Crystal record: MgPb2Zn3Se6 (P31m)

This crystal was built from MgZnSe2 (P3m1; itself made from MgZnO2 by substitution) by replacing 66.7% of the Mg by Cd in an ordered pattern, then replacing Cd by Pb.

The geometry is from LDA (420 eV cutoff) under symmetry constraints. Single-point runs followed with the hybrid HSE06. Values from the machine-learned potential PET-OMat-S+D3(BJ) follow a separate relaxation.

Computing times, on virtual CPUs of a shared Intel Xeon (Granite Rapids) server
Method | k-points | One run
LDA | 4×4×4 | 94 s on 1 CPU
r2SCAN | 4×4×4 | 98 s on 1 CPU
HSE06 | 2×2×2 | 3.9 min on 1 CPU
PET-OMat-S+D3(BJ) | n/a | under 1 s on 1 CPU
One run is the wall time to compute the 12-atom cell from scratch, at fixed geometry with those k-points, plus any analysis of its bands, orbitals and charges, which differs between methods.

A machine-learned potential finds that this structure, once disturbed, distorts and gains at least 14 meV per atom. Spin-orbit coupling is left out of the properties listed below, though the crystal holds Pb. In LDA, the conduction edge lies off the points of symmetry and was only roughly located, which at times puts the electron mass 10% or more off.

The crystal is trigonal (P31m). Its primitive cell in extended XYZ format, in Å:
12
Lattice="0 7.4528 0 -6.0675 0 -3.5031 0 0 7.0061" pbc="T T T"
Pb -2.022 3.847 -1.168
Pb 0 3.847 2.335
Mg -4.045 3.865 2.335
Zn -6.027 0.051 1.191
Zn -2.062 0.051 1.191
Zn -4.045 0.051 4.625
Se -2.022 6.949 -1.168
Se -4.045 6.52 2.335
Se 0 6.949 2.335
Se -5.891 2.497 1.269
Se -2.199 2.497 1.269
Se -4.045 2.497 4.467

Method | Band gap (eV) | Formation energy (eV/atom) | Volume per atom (Å³) | Harmonic-mean electron mass (m_e)
LDA | 0.48 | −0.539 | 26.40 | 0.379
HSE06 | 1.17 | n/a | n/a | n/a
PET-OMat-S+D3(BJ) | n/a | −0.557 | 27.79 | n/a

In LDA the gap is indirect; the valence edge is mainly Se p. r2SCAN in a DFT program disagrees on the formation energy, giving −0.733 eV/atom.

At 0 K, PET-OMat-S+D3(BJ) finds it unstable against strain.